Relaxed structures: Y2ScInN4

The Sc and Y atoms of Y2ScInN4 were arranged in different patterns on the sites that they share. All patterns used one cell of 16 atoms with 6 of these sites, and the atoms and the lattice relaxed.

Y2ScInN4 (I4/mmm), relaxed in r2SCAN (VASP):
{"group": "I4/mmm", "cell": {"a": 4.752, "c": 9.54}, "sites": [["In", "2a", 0, 0, 0], ["N", "4c", 0, 0.5, 0], ["N", "4e", 0, 0, 0.2644], ["Sc", "2b", 0, 0, 0.5], ["Y", "4d", 0, 0.5, 0.25]]}

Y2ScInN4 (Cccm), relaxed in PBE (VASP):
{"group": "Cccm", "cell": {"a": 6.757, "b": 9.494, "c": 6.763}, "sites": [["In", "4f", 0.25, 0.25, 0.5], ["N", "8h", 0, 0.2438, 0.25], ["N", "8l", 0.2412, 0.0019, 0], ["Sc", "4a", 0, 0, 0.25], ["Y", "4b", 0, 0.5, 0.25], ["Y", "4e", 0.25, 0.25, 0]]}

Y2ScInN4 (Cmme), relaxed in PBE (VASP):
{"group": "Cmme", "cell": {"a": 6.743, "b": 9.539, "c": 6.756}, "sites": [["In", "4g", 0, 0.25, 0.2463], ["N", "4e", 0.25, 0.25, 0], ["N", "4f", 0.25, 0.25, 0.5], ["N", "8m", 0, 0.0022, 0.7629], ["Sc", "4a", 0.25, 0, 0], ["Y", "4b", 0.25, 0, 0.5], ["Y", "4g", 0, 0.25, 0.7578]]}
